Relaxed structures: ScN

Hydrostatic pressure was applied to ScN. The atoms and the lattice relaxed at each pressure.

ScN (Fm-3m), at 1.5 GPa, relaxed in PBEsol (VASP):
{"group": "Fm-3m", "cell": {"a": 4.462}, "sites": [["N", "4b", 0, 0, 0.5], ["Sc", "4a", 0, 0, 0]]}

ScN (Fm-3m), at 1.5 GPa, relaxed in LDA (ABINIT):
{"group": "Fm-3m", "cell": {"a": 4.418}, "sites": [["N", "4b", 0, 0, 0.5], ["Sc", "4a", 0, 0, 0]]}

ScN (Fm-3m), at 1.5 GPa, relaxed in r2SCAN (GPAW):
{"group": "Fm-3m", "cell": {"a": 4.488}, "sites": [["N", "4b", 0, 0, 0.5], ["Sc", "4a", 0, 0, 0]]}

ScN (Fm-3m), at 3 GPa, relaxed in PBEsol (VASP):
{"group": "Fm-3m", "cell": {"a": 4.452}, "sites": [["N", "4b", 0, 0, 0.5], ["Sc", "4a", 0, 0, 0]]}

ScN (Fm-3m), at 3 GPa, relaxed in LDA (ABINIT):
{"group": "Fm-3m", "cell": {"a": 4.408}, "sites": [["N", "4b", 0, 0, 0.5], ["Sc", "4a", 0, 0, 0]]}

ScN (Fm-3m), at 3 GPa, relaxed in r2SCAN (GPAW):
{"group": "Fm-3m", "cell": {"a": 4.478}, "sites": [["N", "4b", 0, 0, 0.5], ["Sc", "4a", 0, 0, 0]]}

ScN (Fm-3m), at 6 GPa, relaxed in PBEsol (VASP):
{"group": "Fm-3m", "cell": {"a": 4.433}, "sites": [["N", "4b", 0, 0, 0.5], ["Sc", "4a", 0, 0, 0]]}

ScN (Fm-3m), at 6 GPa, relaxed in LDA (ABINIT):
{"group": "Fm-3m", "cell": {"a": 4.39}, "sites": [["N", "4b", 0, 0, 0.5], ["Sc", "4a", 0, 0, 0]]}
